Relaxed structures: MnHgC4N4S4

In MnHgC4N4S4, one S atom in 8 was replaced by Cl or As. All runs used one cell of 28 atoms, in which the atoms and the lattice relaxed.

MnHgC4N4S4 (I-4), spin-polarized, relaxed in r2SCAN:
{"group": "I-4", "cell": {"a": 11.347, "c": 4.426}, "sites": [["C", "8g", 0.0782, 0.271, 0.1203], ["Hg", "2a", 0, 0, 0], ["Mn", "2d", 0, 0.5, 0.75], ["N", "8g", 0.048, 0.3565, 0.995], ["S", "8g", 0.1232, 0.1535, 0.3003]]}

MnHgC4N4S4 (I-4), spin-polarized, relaxed in PBEsol:
{"group": "I-4", "cell": {"a": 11.18, "c": 4.695}, "sites": [["C", "8g", 0.0699, 0.727, 0.8857], ["Hg", "2a", 0, 0, 0], ["Mn", "2c", 0, 0.5, 0.25], ["N", "8g", 0.0431, 0.6412, 0.0162], ["S", "8g", 0.1101, 0.8439, 0.6984]]}

MnHgC4N4S4 (started in I-4), spin-polarized, relaxed in r2SCAN+rVV10 (doubtful: it relaxed to a cell whose proportions differ from the given one's by over 8%):
28
Lattice="-5.6641 5.6642 -2.0237 -5.6626 -5.6621 -2.0224 -0.001 -0.0011 8.0947" pbc="T T T"
S -9.643 1.541 -2.798
N -6.246 -1.643 -2.051
Mn -5.664 0.001 -1.01
N -4.02 -0.582 0.03
N -7.309 0.586 0.029
C -3.039 -0.971 0.534
C -8.289 0.972 0.535
S -7.203 -3.978 0.777
S -4.123 3.979 0.776
S -1.684 -1.541 1.246
S -9.643 1.541 1.249
C -6.634 -2.624 1.49
C -4.693 2.625 1.49
N -6.247 -1.644 1.997
N -5.081 1.645 1.996
Mn -5.664 0.001 3.037
Hg -0.001 -0.001 4.046
N -4.02 -0.583 4.078
N -7.309 0.585 4.076
C -3.04 -0.971 4.582
C -8.289 0.972 4.583
S -7.204 -3.979 4.824
S -4.124 3.979 4.824
S -1.685 -1.542 5.293
C -6.635 -2.624 5.538
C -4.694 2.624 5.537
N -5.081 1.644 6.044
Hg -0.001 -0.001 8.094

As substituting for S in MnHgC4N4S4 (I-4), 1 in 8, spin-polarized, relaxed in r2SCAN:
28
Lattice="-5.6691 5.6671 -2.3079 -5.7122 -5.7048 -2.3019 0.0675 -0.0131 9.0971" pbc="T T T"
As -9.604 1.554 -3.083
N -6.242 -1.641 -2.317
Hg -5.607 -5.577 -2.058
Mn -5.692 -0.015 -1.235
N -4.058 -0.528 -0.142
N -7.312 0.492 -0.097
C -3.099 -0.852 0.445
C -8.268 0.822 0.49
S -4.32 3.929 0.913
S -7.099 -4.025 1.004
S -1.8 -1.365 1.286
S -9.582 1.321 1.33
C -6.54 -2.677 1.736
C -4.77 2.57 1.696
N -6.149 -1.696 2.236
N -5.072 1.578 2.235
Hg -5.651 5.628 2.403
Mn -5.533 -0.085 3.283
N -7.178 0.481 4.41
N -3.98 -0.62 4.459
C -8.101 0.852 5.01
C -3.045 -0.952 5.074
S -7.04 -3.962 5.449
S -4.371 3.924 5.41
S -1.755 -1.435 5.956
C -6.533 -2.621 6.221
C -4.831 2.583 6.21
N -5.145 1.606 6.774

As substituting for S in MnHgC4N4S4 (I-4), 1 in 8, spin-polarized, relaxed in PBEsol:
28
Lattice="-5.6311 5.6319 -2.469 -5.5808 -5.5615 -2.4266 0.0835 -0.0423 9.6197" pbc="T T T"
As -9.429 1.5 -3.218
N -6.101 -1.529 -2.436
Hg -5.465 -5.436 -2.174
Mn -5.601 0.033 -1.324
N -4.022 -0.473 -0.242
N -7.168 0.478 -0.177
C -3.087 -0.769 0.415
C -8.113 0.778 0.458
S -4.487 3.86 0.878
S -6.77 -3.883 1.017
S -1.834 -1.232 1.352
S -9.399 1.23 1.37
C -4.806 2.537 1.784
C -6.304 -2.565 1.869
N -5.022 1.563 2.409
N -5.985 -1.597 2.456
Hg -5.595 5.575 2.454
Mn -5.438 -0.021 3.511
N -7.026 0.519 4.643
N -3.924 -0.513 4.675
C -3.002 -0.83 5.335
C -7.937 0.851 5.299
S -4.514 3.892 5.715
S -6.72 -3.907 5.779
S -1.741 -1.288 6.275
C -6.305 -2.554 6.596
C -4.871 2.568 6.6
N -5.108 1.595 7.222
